Sr2F2ClBr (P4mm)

Sr2F2ClBr was modelled from Pb2F2ClBr (P4mm; itself made from BaFBr by substitution) by replacing Pb by Sr.

Quantum ESPRESSO relaxed the cell in PBE, with PseudoDojo 0.4.1 norm-conserving PBE pseudopotentials, cutoffs of 80 Ry for the orbitals and 320 Ry for the density, and Gaussian smearing of 0.02 eV. That geometry also served for the hybrid PBE0@PBE (GPAW) and GLLB-SC (GPAW). A copy was also relaxed with the machine-learned potential PET-MAD-S 1.6.

Computing times, on virtual CPUs of a shared Intel Xeon (Granite Rapids) server
Method | k-points | One run
PBE (Quantum ESPRESSO) | 6×6×3 | not given
GLLB-SC (GPAW) | 6×6×3 | 2.7 min on 1 CPU
PBE0@PBE (GPAW) | 3×3×2 | 41 s on 2 CPUs
PET-MAD-S 1.6 | n/a | under 1 s on 1 CPU
One run is the wall time to compute the 6-atom cell from scratch, at fixed geometry with those k-points, plus any analysis of its bands, orbitals and charges, which differs between methods.

The formation energy's elemental references include the Br2 molecule.

The crystal is tetragonal (P4mm). Its primitive cell in extended XYZ format, in Å:
6
Lattice="4.1855 0 0 0 0 -4.1855 0 7.3995 0" pbc="T T T"
F 2.093 7.382 0
F 0 7.382 -2.093
Cl 0 4.872 0
Br 2.093 2.662 -2.093
Sr 0 1.352 0
Sr 2.093 5.949 -2.093

Band gap (eV): PBE gives 5.44, PBE0@PBE gives 7.46, GLLB-SC gives 9.31
Formation energy (eV/atom): PBE gives −3.215, PET-MAD-S 1.6 gives −3.549
Volume per atom (Å³): PBE gives 21.60, PET-MAD-S 1.6 gives 21.05
Bulk modulus (GPa): PET-MAD-S 1.6 gives 45
Harmonic-mean electron mass (m_e): PBE gives 0.362, GLLB-SC gives 0.411
Shear modulus (GPa): PET-MAD-S 1.6 gives 24
Debye temperature from elasticity (K): PET-MAD-S 1.6 gives 281
Highest TO phonon at Γ (cm⁻¹): PBE gives 289, PET-MAD-S 1.6 gives 306

In PBE the gap is direct. AM05 in the program VASP disagrees on the harmonic-mean electron mass, giving 0.547 m_e.

At 0 K, PBE finds no imaginary vibration at the zone centre.